Relaxed structures: Ge3Si2C3

One point defect at a time was put into Ge3Si2C3: Si vacancy; Ge-on-Si antisite. The perfect cell has 64 atoms. Its lattice was held, and the atoms relaxed.

Ge3Si2C3 (Fmm2), relaxed in HSE06:
{"group": "Fmm2", "cell": {"a": 6.689, "b": 6.769, "c": 9.401}, "sites": [["C", "4a", 0, 0, 0.0086], ["C", "8b", 0.25, 0.25, 0.2434], ["Ge", "4a", 0, 0, 0.5052], ["Ge", "8d", 0.2209, 0, 0.8642], ["Si", "8c", 0, 0.2193, 0.1355]]}

Ge3Si2C3 (Fmm2), relaxed in PBEsol:
{"group": "Fmm2", "cell": {"a": 6.691, "b": 6.776, "c": 9.39}, "sites": [["C", "4a", 0, 0, 0.0089], ["C", "8b", 0.25, 0.25, 0.2431], ["Ge", "4a", 0, 0, 0.5053], ["Ge", "8d", 0.2204, 0, 0.864], ["Si", "8c", 0, 0.2189, 0.1358]]}

A neutral Si vacancy in Ge3Si2C3 (Fmm2), 64-atom cell, relaxed in HSE06:
63
Lattice="6.6889 -6.7689 0 -6.6889 -6.7689 0 -6.6889 0 -9.4007" pbc="T T T"
Ge -6.66 -10.186 -9.35
C -3.344 -10.184 -9.352
Ge -10.033 -6.81 -9.396
Ge -3.344 -6.783 -9.382
Ge -6.717 -3.417 -9.35
C -6.683 -6.793 -9.33
C -0.005 -6.793 -9.33
C -3.344 -3.408 -9.332
Si -3.344 -8.687 -8.167
Si -10.033 -4.914 -8.17
Si -6.675 -12.078 -8.128
Si -10.033 -8.697 -8.135
Si -6.673 -8.285 -8.129
Si -6.703 -5.309 -8.128
Si -3.344 -4.886 -8.135
Si -6.705 -1.516 -8.129
C -4.981 -11.884 -7.125
C -8.355 -8.488 -7.122
C -4.976 -8.485 -7.122
C -1.713 -8.485 -7.122
C -8.397 -5.116 -7.125
C -5.027 -5.097 -7.128
C -1.662 -5.097 -7.128
C -5.023 -1.719 -7.122
Ge -4.877 -10.19 -5.982
Ge -1.812 -10.19 -5.982
Ge -8.555 -6.783 -5.994
Ge -4.82 -6.799 -6.004
Ge -1.868 -6.799 -6.004
Ge 1.866 -6.783 -5.994
Ge -5.299 -3.411 -5.997
Ge -1.39 -3.411 -5.997
C -3.344 -6.868 -4.681
Ge -6.685 -6.805 -4.671
Ge -0.003 -6.805 -4.671
Ge -3.344 -3.406 -4.686
C -3.344 -13.428 -4.635
C -6.526 -10.183 -4.649
C -0.163 -10.183 -4.649
Ge -3.344 -8.605 -3.493
Si -3.344 -5.369 -3.463
Si -6.724 -4.897 -3.457
Si 0.035 -4.897 -3.457
Si -3.344 -1.455 -3.45
Si -3.344 -11.909 -3.417
Si -6.672 -8.706 -3.442
Si -0.017 -8.706 -3.442
C 1.678 -8.489 -2.454
C -5.027 -5.111 -2.456
C -1.662 -5.111 -2.456
C -1.678 -1.72 -2.454
C -1.686 -11.829 -2.438
C -5.076 -8.531 -2.389
C -1.613 -8.531 -2.389
C 1.686 -5.06 -2.438
Ge -1.843 -10.181 -1.254
Ge 1.872 -10.187 -1.315
Ge -5.218 -6.812 -1.309
Ge -1.471 -6.812 -1.309
Ge 1.482 -6.796 -1.308
Ge 5.207 -6.796 -1.308
Ge -1.872 -3.418 -1.315
Ge 1.843 -3.412 -1.254

A neutral Si vacancy in Ge3Si2C3 (Fmm2), 64-atom cell, relaxed in PBEsol:
63
Lattice="6.6914 -6.7757 0 -6.6914 -6.7757 0 -6.6914 0 -9.3897" pbc="T T T"
Ge -10.037 -6.813 -9.38
Ge -3.346 -6.792 -9.368
Ge -6.666 -10.196 -9.342
C -3.346 -10.194 -9.335
C -6.686 -6.801 -9.311
C -0.005 -6.801 -9.311
Ge -6.717 -3.42 -9.342
C -3.346 -3.411 -9.325
Si -6.676 -12.092 -8.113
Si -10.037 -8.711 -8.125
Si -3.346 -8.704 -8.147
Si -6.674 -8.292 -8.113
Si -6.707 -5.316 -8.113
Si -10.037 -4.91 -8.149
Si -3.346 -4.886 -8.126
Si -6.709 -1.516 -8.113
C -4.983 -11.893 -7.11
C -8.359 -8.5 -7.118
C -4.976 -8.497 -7.106
C -1.715 -8.497 -7.106
C -8.4 -5.117 -7.11
C -5.028 -5.098 -7.125
C -1.664 -5.098 -7.125
C -5.024 -1.725 -7.118
Ge -8.559 -6.797 -5.992
Ge -4.822 -6.797 -6.002
Ge -1.87 -6.797 -6.002
Ge 1.868 -6.797 -5.992
Ge -5.303 -3.415 -5.995
Ge -1.389 -3.415 -5.995
Ge -4.889 -10.202 -5.944
Ge -1.802 -10.202 -5.944
Ge -6.688 -6.812 -4.666
C -3.346 -6.847 -4.679
Ge -0.003 -6.812 -4.666
Ge -3.346 -3.41 -4.678
C -3.346 -13.467 -4.634
C -6.542 -10.193 -4.638
C -0.149 -10.193 -4.638
Ge -3.346 -8.575 -3.521
Si -3.346 -5.371 -3.45
Si -6.721 -4.901 -3.45
Si 0.029 -4.901 -3.45
Si -3.346 -11.96 -3.432
Si -6.68 -8.716 -3.436
Si -0.011 -8.716 -3.436
Si -3.346 -1.459 -3.441
C 1.68 -8.499 -2.452
C -5.027 -5.116 -2.453
C -1.664 -5.116 -2.453
C -1.68 -1.723 -2.452
C -1.693 -11.839 -2.447
C -5.072 -8.539 -2.398
C -1.619 -8.539 -2.398
C 1.693 -5.064 -2.447
Ge -1.851 -10.19 -1.264
Ge 1.877 -10.197 -1.314
Ge -5.223 -6.82 -1.309
Ge -1.469 -6.82 -1.309
Ge 1.479 -6.802 -1.309
Ge 5.213 -6.802 -1.309
Ge -1.877 -3.421 -1.314
Ge 1.851 -3.415 -1.264

A neutral Si vacancy in Ge3Si2C3 (Fmm2), 64-atom cell, relaxed in r2SCAN:
63
Lattice="6.6962 -6.7785 0 -6.6962 -6.7785 0 -6.6962 0 -9.4229" pbc="T T T"
Ge -6.67 -10.201 -9.375
C -3.348 -10.198 -9.367
Ge -10.044 -6.819 -9.42
Ge -3.348 -6.793 -9.406
Ge -6.723 -3.422 -9.375
C -3.348 -3.412 -9.355
C -6.691 -6.803 -9.345
C -0.005 -6.803 -9.345
Si -10.044 -8.706 -8.16
Si -3.348 -8.696 -8.185
Si -10.044 -4.925 -8.189
Si -3.348 -4.896 -8.16
Si -6.682 -12.091 -8.149
Si -6.68 -8.302 -8.15
Si -6.71 -5.313 -8.149
Si -6.712 -1.523 -8.15
C -4.987 -11.901 -7.143
C -8.365 -8.501 -7.143
C -4.981 -8.497 -7.138
C -1.715 -8.497 -7.138
C -8.405 -5.123 -7.143
C -5.032 -5.103 -7.149
C -1.665 -5.103 -7.149
C -5.028 -1.723 -7.143
Ge -4.885 -10.206 -5.983
Ge -1.811 -10.206 -5.983
Ge -8.56 -6.794 -6.007
Ge -4.83 -6.805 -6.016
Ge -1.866 -6.805 -6.016
Ge 1.864 -6.794 -6.007
Ge -5.296 -3.416 -6.011
Ge -1.401 -3.416 -6.011
C -6.545 -10.197 -4.654
C -0.151 -10.197 -4.654
C -3.348 -6.858 -4.694
Ge -6.693 -6.814 -4.684
Ge -0.003 -6.814 -4.684
Ge -3.348 -3.41 -4.697
C -3.348 -13.463 -4.647
Si -6.681 -8.713 -3.453
Si -0.015 -8.713 -3.453
Ge -3.348 -8.6 -3.513
Si -3.348 -5.367 -3.47
Si -6.729 -4.908 -3.468
Si 0.033 -4.908 -3.468
Si -3.348 -1.467 -3.458
Si -3.348 -11.947 -3.431
C 1.68 -8.502 -2.46
C -5.032 -5.118 -2.461
C -1.664 -5.118 -2.461
C -1.68 -1.724 -2.46
C -1.69 -11.845 -2.449
C -5.083 -8.54 -2.398
C -1.613 -8.54 -2.398
C 1.69 -5.066 -2.449
Ge -1.842 -10.193 -1.26
Ge 1.871 -10.201 -1.312
Ge -5.221 -6.822 -1.308
Ge -1.475 -6.822 -1.308
Ge 1.486 -6.806 -1.306
Ge 5.211 -6.806 -1.306
Ge -1.871 -3.423 -1.312
Ge 1.842 -3.415 -1.26

A neutral Ge-on-Si antisite in Ge3Si2C3 (Fmm2), 64-atom cell, relaxed in HSE06:
64
Lattice="6.6889 -6.7689 0 -6.6889 -6.7689 0 -6.6889 0 -9.4007" pbc="T T T"
Ge -10.033 -6.772 -9.355
Ge -6.677 -10.154 -9.343
C -3.344 -10.155 -9.324
C -6.685 -6.767 -9.316
Ge -3.344 -6.768 -9.345
C -0.004 -6.767 -9.316
Ge -6.7 -3.386 -9.343
C -3.344 -3.383 -9.324
Si -6.684 -12.053 -8.127
Si -10.033 -8.669 -8.128
Si -3.344 -8.673 -8.129
Si -6.688 -8.25 -8.125
Si -6.694 -5.284 -8.127
Si -10.033 -4.87 -8.131
Si -3.344 -4.862 -8.129
Si -6.69 -1.481 -8.125
C -5.015 -11.851 -7.112
C -8.361 -8.459 -7.112
C -5.014 -8.454 -7.111
C -1.675 -8.454 -7.111
C -8.363 -5.082 -7.112
C -5.023 -5.068 -7.122
C -1.666 -5.068 -7.122
C -5.016 -1.691 -7.112
Ge -5.221 -10.152 -5.987
Ge -1.467 -10.152 -5.987
Ge -8.554 -6.77 -5.972
Ge -4.831 -6.751 -5.99
Ge -1.858 -6.751 -5.99
Ge 1.866 -6.77 -5.972
Ge -5.21 -3.383 -5.98
Ge -1.479 -3.383 -5.98
Ge -3.344 -10.193 -4.683
C -3.344 -6.705 -4.674
Ge -3.344 -3.37 -4.654
C 0.002 -10.154 -4.623
Ge -6.687 -6.775 -4.647
Ge -0.002 -6.775 -4.647
C 3.344 -6.768 -4.617
C -0.002 -3.386 -4.623
Si -3.344 -12.061 -3.418
Si -6.711 -8.676 -3.423
Si 0.022 -8.676 -3.423
Ge -3.344 -8.26 -3.44
Si -3.344 -5.27 -3.437
Si -6.687 -4.87 -3.43
Si -0.002 -4.87 -3.43
Si -3.344 -1.48 -3.425
C -1.669 -11.847 -2.411
C -5.079 -8.478 -2.372
C -1.61 -8.478 -2.372
C 1.683 -8.46 -2.407
C -5.015 -5.085 -2.413
C -1.673 -5.085 -2.413
C 1.669 -5.078 -2.411
C -1.683 -1.691 -2.407
Ge -1.855 -10.164 -1.262
Ge 1.869 -10.157 -1.28
Ge -5.219 -6.774 -1.269
Ge -1.47 -6.774 -1.269
Ge 1.48 -6.768 -1.272
Ge 5.209 -6.768 -1.272
Ge -1.869 -3.388 -1.28
Ge 1.855 -3.396 -1.262

A neutral Ge-on-Si antisite in Ge3Si2C3 (Fmm2), 64-atom cell, relaxed in PBEsol:
64
Lattice="6.6914 -6.7757 0 -6.6914 -6.7757 0 -6.6914 0 -9.3897" pbc="T T T"
Ge -6.679 -10.166 -9.331
C -3.346 -10.163 -9.306
Ge -10.037 -6.779 -9.344
C -6.688 -6.772 -9.302
Ge -3.346 -6.776 -9.332
C -0.003 -6.772 -9.302
Ge -6.703 -3.39 -9.331
C -3.346 -3.388 -9.308
Si -6.686 -12.068 -8.113
Si -10.037 -8.679 -8.116
Si -3.346 -8.683 -8.111
Si -6.694 -8.256 -8.114
Si -6.697 -5.292 -8.113
Si -10.037 -4.873 -8.117
Si -3.346 -4.867 -8.114
Si -6.689 -1.481 -8.114
C -5.018 -11.86 -7.107
C -8.366 -8.468 -7.106
C -5.02 -8.463 -7.11
C -1.671 -8.463 -7.11
C -8.365 -5.084 -7.107
C -5.024 -5.074 -7.117
C -1.667 -5.074 -7.117
C -5.017 -1.692 -7.106
Ge -5.226 -10.16 -5.98
Ge -1.466 -10.16 -5.98
Ge -8.56 -6.775 -5.968
Ge -4.831 -6.76 -5.986
Ge -1.86 -6.76 -5.986
Ge 1.869 -6.775 -5.968
Ge -5.212 -3.388 -5.975
Ge -1.479 -3.388 -5.975
Ge -3.346 -10.207 -4.676
C -3.346 -6.705 -4.668
C 0.004 -10.166 -4.612
Ge -6.69 -6.783 -4.641
Ge -0.001 -6.783 -4.641
C 3.346 -6.776 -4.609
Ge -3.346 -3.374 -4.646
C -0.004 -3.39 -4.612
Si -3.346 -12.076 -3.412
Si -6.713 -8.687 -3.416
Si 0.021 -8.687 -3.416
Ge -3.346 -8.268 -3.439
Si -3.346 -5.276 -3.428
Si -6.695 -4.874 -3.422
Si 0.003 -4.874 -3.422
Si -3.346 -1.479 -3.418
C -1.673 -11.86 -2.407
C -5.083 -8.484 -2.371
C -1.608 -8.484 -2.371
C 1.684 -8.47 -2.41
C -5.02 -5.085 -2.418
C -1.671 -5.085 -2.418
C 1.673 -5.084 -2.407
C -1.684 -1.695 -2.41
Ge -1.857 -10.172 -1.262
Ge 1.873 -10.168 -1.279
Ge -5.223 -6.777 -1.271
Ge -1.468 -6.777 -1.271
Ge 1.478 -6.778 -1.273
Ge 5.213 -6.778 -1.273
Ge -1.873 -3.392 -1.279
Ge 1.857 -3.397 -1.262
